Relaxed structures: CsClF6

Biaxial strain was applied to CsClF6 in the (0001) plane. Positive strain is tensile. Indices refer to the conventional cell of the ordered crystal (R-3). The atoms and the rest of the lattice relaxed, so that the only stress is the imposed one.

CsClF6 (R-3), relaxed in optB88-vdW (VASP):
{"group": "R-3", "cell": {"a": 7.695, "c": 7.793}, "sites": [["Cl", "3b", 0, 0, 0.5], ["Cs", "3a", 0, 0, 0], ["F", "18f", 0.0455, 0.2116, 0.6362]]}

CsClF6 (R-3), relaxed in r2SCAN+D3(BJ)-ATM (our DFT code):
{"group": "R-3", "cell": {"a": 7.726, "c": 7.837}, "sites": [["Cl", "3b", 0, 0, 0.5], ["Cs", "3a", 0, 0, 0], ["F", "18f", 0.0479, 0.2084, 0.6333]]}

CsClF6 (R-3), relaxed in LDA (CP2K):
{"group": "R-3", "cell": {"a": 7.479, "c": 7.602}, "sites": [["Cl", "3b", 0, 0, 0.5], ["Cs", "3a", 0, 0, 0], ["F", "18f", 0.0455, 0.2123, 0.6368]]}

CsClF6 (R-3), -1.6% biaxial strain in the (0001) plane, relaxed in r2SCAN (our DFT code):
{"group": "R-3", "cell": {"a": 7.654, "c": 7.928}, "sites": [["Cl", "3b", 0, 0, 0.5], ["Cs", "3a", 0, 0, 0], ["F", "18f", 0.0461, 0.2094, 0.632]]}

CsClF6 (R-3), -1.6% biaxial strain in the (0001) plane, relaxed in PBEsol (our DFT code):
{"group": "R-3", "cell": {"a": 7.763, "c": 7.921}, "sites": [["Cl", "3b", 0, 0, 0.5], ["Cs", "3a", 0, 0, 0], ["F", "18f", 0.059, 0.2099, 0.6322]]}

CsClF6 (R-3), -1.6% biaxial strain in the (0001) plane, relaxed in optB88-vdW (VASP):
{"group": "R-3", "cell": {"a": 7.571, "c": 7.833}, "sites": [["Cl", "3b", 0, 0, 0.5], ["Cs", "3a", 0, 0, 0], ["F", "18f", 0.0426, 0.2133, 0.6357]]}

CsClF6 (R-3), -1.6% biaxial strain in the (0001) plane, relaxed in r2SCAN+D3(BJ)-ATM (our DFT code):
{"group": "R-3", "cell": {"a": 7.604, "c": 7.878}, "sites": [["Cl", "3b", 0, 0, 0.5], ["Cs", "3a", 0, 0, 0], ["F", "18f", 0.0445, 0.2101, 0.6327]]}

CsClF6 (R-3), -1.6% biaxial strain in the (0001) plane, relaxed in LDA (CP2K):
{"group": "R-3", "cell": {"a": 7.356, "c": 7.656}, "sites": [["Cl", "3b", 0, 0, 0.5], ["Cs", "3a", 0, 0, 0], ["F", "18f", 0.041, 0.2137, 0.6359]]}

CsClF6 (R-3), -0.8% biaxial strain in the (0001) plane, relaxed in r2SCAN (our DFT code):
{"group": "R-3", "cell": {"a": 7.716, "c": 7.904}, "sites": [["Cl", "3b", 0, 0, 0.5], ["Cs", "3a", 0, 0, 0], ["F", "18f", 0.0482, 0.2086, 0.6323]]}

CsClF6 (R-3), -0.8% biaxial strain in the (0001) plane, relaxed in PBEsol (our DFT code):
{"group": "R-3", "cell": {"a": 7.826, "c": 7.895}, "sites": [["Cl", "3b", 0, 0, 0.5], ["Cs", "3a", 0, 0, 0], ["F", "18f", 0.0621, 0.2092, 0.6326]]}

CsClF6 (R-3), -0.8% biaxial strain in the (0001) plane, relaxed in optB88-vdW (VASP):
{"group": "R-3", "cell": {"a": 7.632, "c": 7.812}, "sites": [["Cl", "3b", 0, 0, 0.5], ["Cs", "3a", 0, 0, 0], ["F", "18f", 0.0439, 0.2124, 0.636]]}

CsClF6 (R-3), -0.8% biaxial strain in the (0001) plane, relaxed in r2SCAN+D3(BJ)-ATM (our DFT code):
{"group": "R-3", "cell": {"a": 7.665, "c": 7.856}, "sites": [["Cl", "3b", 0, 0, 0.5], ["Cs", "3a", 0, 0, 0], ["F", "18f", 0.0462, 0.2092, 0.633]]}

CsClF6 (R-3), -0.8% biaxial strain in the (0001) plane, relaxed in LDA (CP2K):
{"group": "R-3", "cell": {"a": 7.416, "c": 7.632}, "sites": [["Cl", "3b", 0, 0, 0.5], ["Cs", "3a", 0, 0, 0], ["F", "18f", 0.0418, 0.2125, 0.6362]]}

CsClF6 (R-3), +0.8% biaxial strain in the (0001) plane, relaxed in r2SCAN (our DFT code):
{"group": "R-3", "cell": {"a": 7.841, "c": 7.863}, "sites": [["Cl", "3b", 0, 0, 0.5], ["Cs", "3a", 0, 0, 0], ["F", "18f", 0.0521, 0.2069, 0.6329]]}

CsClF6 (R-3), +0.8% biaxial strain in the (0001) plane, relaxed in PBEsol (our DFT code):
{"group": "R-3", "cell": {"a": 7.952, "c": 7.853}, "sites": [["Cl", "3b", 0, 0, 0.5], ["Cs", "3a", 0, 0, 0], ["F", "18f", 0.0671, 0.2074, 0.6332]]}

CsClF6 (R-3), +0.8% biaxial strain in the (0001) plane, relaxed in optB88-vdW (VASP):
{"group": "R-3", "cell": {"a": 7.755, "c": 7.777}, "sites": [["Cl", "3b", 0, 0, 0.5], ["Cs", "3a", 0, 0, 0], ["F", "18f", 0.0473, 0.2108, 0.6364]]}

CsClF6 (R-3), +0.8% biaxial strain in the (0001) plane, relaxed in r2SCAN+D3(BJ)-ATM (our DFT code):
{"group": "R-3", "cell": {"a": 7.789, "c": 7.819}, "sites": [["Cl", "3b", 0, 0, 0.5], ["Cs", "3a", 0, 0, 0], ["F", "18f", 0.0501, 0.2076, 0.6336]]}

CsClF6 (R-3), +0.8% biaxial strain in the (0001) plane, relaxed in LDA (CP2K):
{"group": "R-3", "cell": {"a": 7.535, "c": 7.591}, "sites": [["Cl", "3b", 0, 0, 0.5], ["Cs", "3a", 0, 0, 0], ["F", "18f", 0.0473, 0.2116, 0.6368]]}

CsClF6 (R-3), +1.6% biaxial strain in the (0001) plane, relaxed in r2SCAN (our DFT code):
{"group": "R-3", "cell": {"a": 7.903, "c": 7.846}, "sites": [["Cl", "3b", 0, 0, 0.5], ["Cs", "3a", 0, 0, 0], ["F", "18f", 0.0557, 0.2065, 0.6332]]}

CsClF6 (R-3), +1.6% biaxial strain in the (0001) plane, relaxed in PBEsol (our DFT code):
{"group": "R-3", "cell": {"a": 8.015, "c": 7.832}, "sites": [["Cl", "3b", 0, 0, 0.5], ["Cs", "3a", 0, 0, 0], ["F", "18f", 0.0705, 0.2067, 0.6335]]}

CsClF6 (R-3), +1.6% biaxial strain in the (0001) plane, relaxed in optB88-vdW (VASP):
{"group": "R-3", "cell": {"a": 7.817, "c": 7.764}, "sites": [["Cl", "3b", 0, 0, 0.5], ["Cs", "3a", 0, 0, 0], ["F", "18f", 0.0491, 0.21, 0.6366]]}

CsClF6 (R-3), +1.6% biaxial strain in the (0001) plane, relaxed in r2SCAN+D3(BJ)-ATM (our DFT code):
{"group": "R-3", "cell": {"a": 7.851, "c": 7.804}, "sites": [["Cl", "3b", 0, 0, 0.5], ["Cs", "3a", 0, 0, 0], ["F", "18f", 0.0522, 0.2068, 0.6338]]}

CsClF6 (R-3), +1.6% biaxial strain in the (0001) plane, relaxed in LDA (CP2K):
{"group": "R-3", "cell": {"a": 7.595, "c": 7.587}, "sites": [["Cl", "3b", 0, 0, 0.5], ["Cs", "3a", 0, 0, 0], ["F", "18f", 0.05, 0.211, 0.6367]]}

CsClF6 (R-3), +1.6% biaxial strain in the (0001) plane, other dimensions held, relaxed in r2SCAN (our DFT code):
{"group": "R-3", "cell": {"a": 7.903, "c": 7.88}, "sites": [["Cl", "3b", 0, 0, 0.5], ["Cs", "3a", 0, 0, 0], ["F", "18f", 0.0555, 0.2064, 0.6327]]}

CsClF6 (R-3), +1.6% biaxial strain in the (0001) plane, other dimensions held, relaxed in PBEsol (our DFT code):
{"group": "R-3", "cell": {"a": 8.015, "c": 7.873}, "sites": [["Cl", "3b", 0, 0, 0.5], ["Cs", "3a", 0, 0, 0], ["F", "18f", 0.0707, 0.2067, 0.6329]]}

CsClF6 (R-3), +1.6% biaxial strain in the (0001) plane, other dimensions held, relaxed in optB88-vdW (VASP):
{"group": "R-3", "cell": {"a": 7.817, "c": 7.793}, "sites": [["Cl", "3b", 0, 0, 0.5], ["Cs", "3a", 0, 0, 0], ["F", "18f", 0.0498, 0.2101, 0.6361]]}

CsClF6 (R-3), +1.6% biaxial strain in the (0001) plane, other dimensions held, relaxed in r2SCAN+D3(BJ)-ATM (our DFT code):
{"group": "R-3", "cell": {"a": 7.851, "c": 7.836}, "sites": [["Cl", "3b", 0, 0, 0.5], ["Cs", "3a", 0, 0, 0], ["F", "18f", 0.0522, 0.2067, 0.6333]]}

CsClF6 (R-3), +1.6% biaxial strain in the (0001) plane, other dimensions held, relaxed in LDA (CP2K):
{"group": "R-3", "cell": {"a": 7.595, "c": 7.612}, "sites": [["Cl", "3b", 0, 0, 0.5], ["Cs", "3a", 0, 0, 0], ["F", "18f", 0.0476, 0.2103, 0.6362]]}
